Monoclinic ZrTi3Co2Si2 from first principles

This crystal was built from Zr2CoGe (Pmc21) by replacing 75% of the Zr by Ti in an ordered pattern, then replacing Ge by Si.

Method
Structure relaxed by r2SCAN in the program VASP. Also run on that structure: LDA (GPAW). Relaxed separately: PBEsol (VASP) and the machine-learned potential PET-OMat-S.

Computing times, on virtual CPUs of a shared Intel Xeon server
Method | k-points | One run
r2SCAN (VASP) | 11×8×6 | not given
PBEsol (VASP) | 11×8×6 | not given
LDA (GPAW) | 11×8×6 | 3.7 min on 6 CPUs
PET-OMat-S | n/a | under 1 s on 1 CPU
One run is the wall time to compute the 8-atom cell from scratch, at fixed geometry with those k-points, plus any analysis of its bands, orbitals and charges, which differs between methods.

The properties listed below are for a state with no moment on Co. Optical values are for the mean permittivity over polarisations, from direct transitions, broadened by 0.1 eV or more, and lack excitons, local fields and phonons. They have a k-mesh of their own (16×12×10), which can leave them a few per cent off. Free electrons have Gaussian fillings of 0.2 eV here, and an assumed damping of 0.1 eV. In tests on known metals, the reflectance of orange or red light was typically 5 points off, but up to 30 in coloured ones such as copper and gold. In tests on known crystals, the index and extinction at 193 nm were typically 0.1 off, and at times 0.6. The density of states is a broadened average over interpolated bands, and can be 20% or more from the value at the Fermi level itself.

Structure
Monoclinic, Pm (No. 6), with a = 5.114 Å, b = 3.643 Å, c = 6.457 Å, β = 91.9°
Co 1a (0.389, 0, 0.412), 1a (0.605, 0, 0.836)
Si 1b (0.122, 1/2, 0.298), 1b (0.890, 1/2, 0.786)
Ti 1a (0.133, 0, 0.003), 1a (0.867, 0, 0.498), 1b (0.381, 1/2, 0.659)
Zr 1b (0.613, 1/2, 0.147)

Stability
At 0 K, PET-OMat-S finds no imaginary vibration in a supercell of 64 atoms.

Properties
Property | Method and value
Formation energy (eV/atom) | r2SCAN gives −0.557, PBEsol gives −0.634, PET-OMat-S gives −0.594
Volume per atom (Å³) | r2SCAN gives 15.03, PBEsol gives 14.68, PET-OMat-S gives 15.20
Reflectance at 589 nm (%) | r2SCAN gives 55.7, PBEsol gives 57.3
Refractive index at 589 nm | r2SCAN gives 3.43, PBEsol gives 3.42
Extinction coefficient at 193 nm | r2SCAN gives 2.01, PBEsol gives 2.07
Bulk modulus (GPa) | PET-OMat-S gives 147
Density of states at E_F (states/eV per atom) | r2SCAN gives 0.91, PBEsol gives 0.99, LDA gives 1.02

It has no band gap in r2SCAN, and the states at the Fermi level are mainly Ti d and Co d.